Relaxed structures: Zr4Cu3

Films of Zr4Cu3 were cut with (100), (110) or (101) faces. Each has the bulk's composition, and bare surfaces. The in-plane lattice was held at the bulk's, and all atoms relaxed.

The (100) surface of Zr4Cu3 (I4/mmm), 8.0 Å film, relaxed in r2SCAN:
35
Lattice="24.1119 0 0 0 3.249 0 0 0 19.4221" pbc="T T F"
Zr 1.729 1.625 6.547
Zr 8.281 1.625 6.525
Zr 15.831 1.625 6.525
Zr 22.383 1.625 6.547
Cu 5.397 1.625 6.625
Cu 18.715 1.625 6.625
Cu 12.056 1.625 6.655
Cu 0 0 7.955
Cu 6.635 0 8.023
Cu 17.476 0 8.023
Zr 3.775 0 8.072
Zr 10.319 0 8.07
Zr 13.793 0 8.07
Zr 20.337 0 8.072
Zr 1.656 1.625 9.711
Cu 5.417 1.625 9.711
Zr 8.201 1.625 9.711
Cu 12.056 1.625 9.711
Zr 15.911 1.625 9.711
Cu 18.695 1.625 9.711
Zr 22.456 1.625 9.711
Zr 3.775 0 11.35
Zr 20.337 0 11.35
Cu 6.635 0 11.399
Zr 10.319 0 11.352
Zr 13.793 0 11.352
Cu 17.476 0 11.399
Cu 0 0 11.468
Cu 5.397 1.625 12.797
Cu 12.056 1.625 12.767
Cu 18.715 1.625 12.797
Zr 1.729 1.625 12.875
Zr 8.281 1.625 12.898
Zr 15.831 1.625 12.898
Zr 22.383 1.625 12.875

The (100) surface of Zr4Cu3 (I4/mmm), 8.0 Å film, relaxed in PBEsol:
35
Lattice="23.955 0 0 0 3.211 0 0 0 19.4221" pbc="T T F"
Zr 1.732 1.606 6.575
Zr 8.23 1.606 6.574
Cu 11.978 1.606 6.65
Zr 15.725 1.606 6.574
Zr 22.223 1.606 6.575
Cu 5.342 1.606 6.66
Cu 18.613 1.606 6.66
Cu 0 0 7.948
Zr 3.731 0 8.115
Cu 6.584 0 8.071
Zr 10.274 0 8.08
Zr 13.681 0 8.08
Cu 17.371 0 8.071
Zr 20.224 0 8.115
Zr 1.604 1.606 9.711
Cu 5.394 1.606 9.711
Zr 8.176 1.606 9.711
Cu 11.978 1.606 9.711
Zr 15.779 1.606 9.711
Cu 18.561 1.606 9.711
Zr 22.351 1.606 9.711
Zr 3.731 0 11.307
Zr 10.274 0 11.342
Zr 13.681 0 11.342
Zr 20.224 0 11.307
Cu 6.584 0 11.352
Cu 17.371 0 11.352
Cu 0 0 11.474
Zr 1.732 1.606 12.848
Cu 5.342 1.606 12.762
Zr 8.23 1.606 12.848
Cu 11.978 1.606 12.772
Zr 15.725 1.606 12.848
Cu 18.613 1.606 12.762
Zr 22.223 1.606 12.848

The (110) surface of Zr4Cu3 (I4/mmm), 11.4 Å film, relaxed in r2SCAN:
35
Lattice="4.5948 0 0 -2.2974 12.056 0 0 0 22.0823" pbc="T T F"
Zr 0 1.657 6.54
Zr 2.297 3.896 6.504
Cu 0 5.407 6.511
Cu 2.297 6.649 6.511
Zr 0 8.16 6.504
Zr 2.297 10.399 6.54
Cu 2.297 0 6.63
Cu 0 0 8.734
Zr 2.297 1.713 8.738
Zr 0 3.809 8.714
Zr 2.297 8.246 8.714
Zr 0 10.343 8.738
Cu 2.297 5.42 8.759
Cu 0 6.636 8.759
Cu 2.297 0 11.041
Zr 0 1.733 11.041
Zr 2.297 3.832 11.041
Cu 0 5.425 11.041
Cu 2.297 6.631 11.041
Zr 0 8.224 11.041
Zr 2.297 10.323 11.041
Cu 0 0 13.348
Zr 2.297 1.713 13.345
Cu 2.297 5.42 13.323
Cu 0 6.636 13.323
Zr 0 10.343 13.345
Zr 0 3.809 13.368
Zr 2.297 8.246 13.368
Cu 2.297 0 15.452
Zr 0 1.657 15.542
Zr 2.297 10.399 15.542
Zr 2.297 3.896 15.578
Cu 0 5.407 15.572
Cu 2.297 6.649 15.572
Zr 0 8.16 15.578

The (110) surface of Zr4Cu3 (I4/mmm), 11.4 Å film, relaxed in PBEsol:
35
Lattice="4.5411 0 0 -2.2705 11.9775 0 0 0 22.0823" pbc="T T F"
Zr 0 1.641 6.589
Zr 2.271 3.85 6.553
Cu 0 5.375 6.555
Cu 2.271 6.602 6.555
Zr 0 8.127 6.553
Zr 2.271 10.337 6.589
Cu 2.271 0 6.666
Zr 0 3.775 8.738
Zr 2.271 8.202 8.738
Cu 0 0 8.794
Zr 2.271 1.692 8.762
Cu 2.271 5.383 8.787
Cu 0 6.594 8.787
Zr 0 10.286 8.762
Cu 2.271 0 11.041
Zr 0 1.717 11.041
Zr 2.271 3.794 11.041
Cu 0 5.39 11.041
Cu 2.271 6.587 11.041
Zr 0 8.184 11.041
Zr 2.271 10.26 11.041
Cu 0 0 13.288
Zr 2.271 1.692 13.32
Zr 0 3.775 13.344
Cu 2.271 5.383 13.295
Cu 0 6.594 13.295
Zr 2.271 8.202 13.344
Zr 0 10.286 13.32
Cu 2.271 0 15.417
Zr 0 1.641 15.493
Zr 2.271 3.85 15.529
Cu 0 5.375 15.527
Cu 2.271 6.602 15.527
Zr 0 8.127 15.529
Zr 2.271 10.337 15.493

The (101) surface of Zr4Cu3 (I4/mmm), 12.7 Å film, relaxed in r2SCAN:
28
Lattice="3.249 0 0 -1.6245 12.1649 0 0 0 25.2815" pbc="T T F"
Zr 1.625 1.52 6.642
Cu 1.625 4.93 7.118
Zr 1.625 7.733 7.269
Cu 1.625 11.872 7.959
Zr 0 3.243 8.425
Cu 0 6.073 8.685
Zr 0 9.741 8.888
Zr 1.625 0.963 9.79
Cu 1.625 4.729 10.196
Zr 1.625 7.566 10.475
Cu 1.625 11.048 10.763
Zr 0 2.921 11.619
Cu 0 5.713 11.882
Zr 0 9.467 12.368
Zr 1.625 0.551 12.913
Cu 1.625 4.305 13.4
Zr 1.625 7.097 13.662
Cu 1.625 11.134 14.519
Zr 0 2.452 14.807
Cu 0 5.289 15.086
Zr 0 9.054 15.492
Zr 1.625 0.277 16.394
Cu 1.625 3.944 16.597
Zr 1.625 6.775 16.856
Cu 1.625 10.311 17.322
Zr 0 2.284 18.013
Cu 0 5.087 18.163
Zr 0 8.497 18.64

The (101) surface of Zr4Cu3 (I4/mmm), 12.7 Å film, relaxed in PBEsol:
28
Lattice="3.211 0 0 -1.6055 12.0846 0 0 0 25.2815" pbc="T T F"
Zr 1.606 1.591 6.693
Cu 1.606 4.941 7.181
Zr 1.606 7.743 7.342
Cu 1.606 11.787 7.951
Zr 0 3.256 8.486
Cu 0 6.073 8.754
Zr 0 9.695 8.966
Zr 1.606 0.956 9.777
Cu 1.606 4.719 10.237
Zr 1.606 7.542 10.526
Cu 1.606 11.002 10.818
Zr 0 2.876 11.615
Cu 0 5.679 11.909
Zr 0 9.423 12.407
Zr 1.606 0.528 12.875
Cu 1.606 4.272 13.373
Zr 1.606 7.075 13.667
Cu 1.606 11.034 14.463
Zr 0 2.409 14.755
Cu 0 5.233 15.044
Zr 0 8.996 15.505
Zr 1.606 0.256 16.316
Cu 1.606 3.879 16.527
Zr 1.606 6.695 16.796
Cu 1.606 10.25 17.33
Zr 0 2.209 17.939
Cu 0 5.01 18.1
Zr 0 8.361 18.589
